Relaxed structures: MgLa

In MgLa, every Mg atom was replaced by Zn or Ag. Each began in the structure of MgLa, and the atoms and the lattice relaxed within its symmetry.

ZnLa (Pm-3m), held on the lattice of MgLa, relaxed in PBEsol (our DFT code):
{"group": "Pm-3m", "cell": {"a": 3.909}, "sites": [["La", "1b", 0.5, 0.5, 0.5], ["Zn", "1a", 0, 0, 0]]}

ZnLa (Pm-3m), held on the lattice of MgLa, relaxed in LDA (VASP):
{"group": "Pm-3m", "cell": {"a": 3.86}, "sites": [["La", "1b", 0.5, 0.5, 0.5], ["Zn", "1a", 0, 0, 0]]}

ZnLa (Pm-3m), held on the lattice of MgLa, relaxed in r2SCAN (our DFT code):
{"group": "Pm-3m", "cell": {"a": 3.982}, "sites": [["La", "1b", 0.5, 0.5, 0.5], ["Zn", "1a", 0, 0, 0]]}
